Cubic RbLiAgSb from first principles

RbLiAgSb was built from NaLiAgSb (F-43m) by replacing Na by Rb.

The geometry is from HSE06 (VASP, 520 eV cutoff) under symmetry constraints. Values from r2SCAN (VASP) and the machine-learned potential PET-OMat-S follow a separate relaxation.

Computing times, on virtual CPUs of a shared Intel Xeon server
Method | k-points | One run
HSE06 (VASP) | 5×5×5 | not given
r2SCAN (VASP) | 8×8×8 | not given
r2SCAN+D3(BJ) (GPAW) | 8×8×8 | 94 s on 2 CPUs
TASK (VASP) | 8×8×8 | not given
HSE12s (VASP) | 3×3×3 | not given
PET-OMat-S | n/a | under 1 s on 1 CPU
One run is the wall time to compute the 4-atom cell from scratch, at fixed geometry with those k-points, plus any analysis of its bands, orbitals and charges, which differs between methods. Semilocal runs correct the energies, forces and stresses of HSE06 (VASP) and HSE12s (VASP) for a coarse k-mesh, and a single run's time leaves them out.

A machine-learned potential finds that this structure, once disturbed, distorts and gains at least 265 meV per atom. Spin-orbit coupling is left out of the properties listed below, though the crystal holds Sb.

data_RbLiAgSb
_symmetry_space_group_name_H-M 'F-43m'
_symmetry_Int_Tables_number 216
_cell_length_a 7.414
_cell_length_b 7.414
_cell_length_c 7.414
_cell_angle_alpha 90
_cell_angle_beta 90
_cell_angle_gamma 90
loop_
_atom_site_label
_atom_site_fract_x
_atom_site_fract_y
_atom_site_fract_z
Li1 0.25 0.25 0.25
Rb1 0 0 0
Ag1 0.25 0.25 0.75
Sb1 0 0 0.5

Property | HSE06 | r2SCAN | PET-OMat-S
Band gap (eV) | 0.59 | 0.47 | n/a
Formation energy (eV/atom) | −0.228 | −0.252 | −0.152
Volume per atom (Å³) | 25.47 | 25.30 | 25.96
Harmonic-mean electron mass (m_e) | n/a | 0.051 | n/a
Harmonic-mean hole mass (m_e) | n/a | 0.11 | n/a
Highest TO phonon at Γ (cm⁻¹) | n/a | n/a | 168

In HSE06 the gap is direct; the valence edge is mainly Sb p; the conduction edge is mainly Sb s and Ag s. Local-orbital PBEsol in the program GPAW disagrees on the band gap, giving 0.00 eV. PBEsol in the program Quantum ESPRESSO disagrees on the band gap, giving 0.03 eV.

At 0 K, PBEsol in the program Quantum ESPRESSO finds it unstable against strain.